Relaxed structures: AuInSn

One point defect at a time was put into AuInSn: In vacancy; Sn vacancy; Au vacancy. The perfect cell has 24 atoms. Its lattice was held, and the atoms relaxed.

AuInSn (P63mc), relaxed in PBEsol:
{"group": "P6_3mc", "cell": {"a": 4.505, "c": 8.105}, "sites": [["Au", "2b", "1/3", "2/3", 0.998], ["In", "2a", 0, 0, 0.3651], ["Sn", "2b", "1/3", "2/3", 0.6367]]}

A neutral In vacancy in AuInSn (P63mc), 24-atom cell, relaxed in r2SCAN:
{"group": "P3m1", "cell": {"a": 9.048, "c": 8.229}, "sites": [["Au", "1a", 0, 0, 0.4925], ["Au", "1b", "1/3", "2/3", 0.9653], ["Au", "3d", 0.3319, 0.166, 0.0183], ["Au", "3d", 0.5004, 0.0008, 0.5069], ["In", "1c", "2/3", "1/3", 0.6262], ["In", "3d", 0.1661, 0.3321, 0.6363], ["In", "3d", 0.1733, 0.3466, 0.1267], ["Sn", "1a", 0, 0, 0.8592], ["Sn", "1b", "1/3", "2/3", 0.3627], ["Sn", "3d", 0.3351, 0.1675, 0.3615], ["Sn", "3d", 0.5115, 0.023, 0.8701]]}

A neutral In vacancy in AuInSn (P63mc), 24-atom cell, relaxed in PBEsol:
{"group": "P3m1", "cell": {"a": 9.011, "c": 8.105}, "sites": [["Au", "1b", "1/3", "2/3", 0.5088], ["Au", "1c", "2/3", "1/3", 0.0208], ["Au", "3d", 0.167, 0.334, 0.9879], ["Au", "3d", 0.3323, 0.1662, 0.4956], ["In", "1a", 0, 0, 0.3695], ["In", "3d", 0.001, 0.5005, 0.3631], ["In", "3d", 0.5036, 0.0071, 0.8693], ["Sn", "1b", "1/3", "2/3", 0.1408], ["Sn", "1c", "2/3", "1/3", 0.6382], ["Sn", "3d", 0.1652, 0.3303, 0.6399], ["Sn", "3d", 0.3156, 0.1578, 0.1298]]}

A neutral Sn vacancy in AuInSn (P63mc), 24-atom cell, relaxed in r2SCAN:
{"group": "P3m1", "cell": {"a": 9.048, "c": 8.229}, "sites": [["Au", "1a", 0, 0, 0.5276], ["Au", "1b", "1/3", "2/3", 0.9891], ["Au", "3d", 0.3276, 0.1638, 0.0076], ["Au", "3d", 0.5076, 0.0151, 0.4947], ["In", "1c", "2/3", "1/3", 0.1371], ["In", "1c", "2/3", "1/3", 0.6502], ["In", "3d", 0.1761, 0.3522, 0.6147], ["In", "3d", 0.1789, 0.3577, 0.1498], ["Sn", "1a", 0, 0, 0.8696], ["Sn", "3d", 0.3229, 0.1615, 0.3603], ["Sn", "3d", 0.5011, 0.0022, 0.8615]]}

A neutral Sn vacancy in AuInSn (P63mc), 24-atom cell, relaxed in PBEsol:
{"group": "P3m1", "cell": {"a": 9.011, "c": 8.105}, "sites": [["Au", "1a", 0, 0, 0.4646], ["Au", "1b", "1/3", "2/3", 0.0438], ["Au", "3d", 0.0017, 0.5008, 0.5309], ["Au", "3d", 0.3275, 0.1638, 0.9888], ["In", "1c", "2/3", "1/3", 0.3919], ["In", "1c", "2/3", "1/3", 0.8516], ["In", "3d", 0.1784, 0.3568, 0.3702], ["In", "3d", 0.1984, 0.3968, 0.8182], ["Sn", "1a", 0, 0, 0.1196], ["Sn", "3d", 0.311, 0.1555, 0.6425], ["Sn", "3d", 0.5081, 0.0162, 0.1457]]}

A neutral Au vacancy in AuInSn (P63mc), 24-atom cell, relaxed in r2SCAN:
{"group": "P3m1", "cell": {"a": 9.048, "c": 8.229}, "sites": [["Au", "1a", 0, 0, 0.5358], ["Au", "3d", 0.0016, 0.5008, 0.4957], ["Au", "3d", 0.3276, 0.1638, 0.0339], ["In", "1c", "2/3", "1/3", 0.1555], ["In", "1c", "2/3", "1/3", 0.6168], ["In", "3d", 0.1732, 0.3464, 0.6426], ["In", "3d", 0.194, 0.3879, 0.0802], ["Sn", "1a", 0, 0, 0.8857], ["Sn", "1b", "1/3", "2/3", 0.3475], ["Sn", "3d", 0.3189, 0.1594, 0.3742], ["Sn", "3d", 0.5152, 0.0304, 0.8595]]}

A neutral Au vacancy in AuInSn (P63mc), 24-atom cell, relaxed in PBEsol:
{"group": "P3m1", "cell": {"a": 9.011, "c": 8.105}, "sites": [["Au", "1a", 0, 0, 0.4581], ["Au", "3d", 0.0048, 0.5024, 0.5071], ["Au", "3d", 0.3291, 0.1645, 0.9677], ["In", "1c", "2/3", "1/3", 0.4027], ["In", "1c", "2/3", "1/3", 0.8311], ["In", "3d", 0.1741, 0.3481, 0.3504], ["In", "3d", 0.1951, 0.3902, 0.9216], ["Sn", "1a", 0, 0, 0.1098], ["Sn", "1b", "1/3", "2/3", 0.6496], ["Sn", "3d", 0.3125, 0.1563, 0.6261], ["Sn", "3d", 0.5221, 0.0441, 0.1433]]}
